Ag3Cu7 (C2/m)

Ag3Cu7 was modelled from Au3Cu7 (C2/m) by replacing Au by Ag.

Structure relaxed by r2SCAN in the program VASP. Relaxed separately: PBEsol (VASP) and the machine-learned potential PET-MAD-S 1.6.

Computing times, on virtual CPUs of a shared Intel Xeon server
Method | k-points | One run
r2SCAN (VASP) | 8×6×8 | 3.5 min on 16 CPUs
PBEsol (VASP) | 8×6×8 | 3.1 min on 4 CPUs
PET-MAD-S 1.6 | n/a | under 1 s on 1 CPU
One run is the wall time to compute the 10-atom cell from scratch, at fixed geometry with those k-points, plus any analysis of its bands, orbitals and charges, which differs between methods.

The density of states is a broadened average over interpolated bands, and can be 20% or more from the value at the Fermi level itself.

The crystal is monoclinic (C2/m). Its primitive cell in POSCAR format:
Ag3Cu7
1.0
0 3.7503 0
-1.1386 0 5.2189
6.7819 -1.8751 0.0381
Cu Ag
7 3
Direct
0 0 0
0.1998 0.5958 0.3996
0.8002 0.4042 0.6004
0.3997 0.6941 0.7994
0.6003 0.3059 0.2006
0.4045 0.1969 0.8089
0.5955 0.803 0.1911
0 0.5 0
0.1969 0.106 0.3937
0.8031 0.894 0.6063

Property | Method and value
Formation energy (eV/atom) | r2SCAN gives 0.105, PBEsol gives 0.086, PET-MAD-S 1.6 gives 0.101
Volume per atom (Å³) | r2SCAN gives 13.29, PBEsol gives 13.02, PET-MAD-S 1.6 gives 13.29
Bulk modulus (GPa) | PET-MAD-S 1.6 gives 119
Density of states at E_F (states/eV per atom) | r2SCAN gives 0.27, PBEsol gives 0.28

It has no band gap in r2SCAN, and the states at the Fermi level are mainly Cu d and Cu p.

At 0 K, PET-MAD-S 1.6 finds no imaginary vibration in a supercell of 40 atoms. In r2SCAN it is unstable against its elements.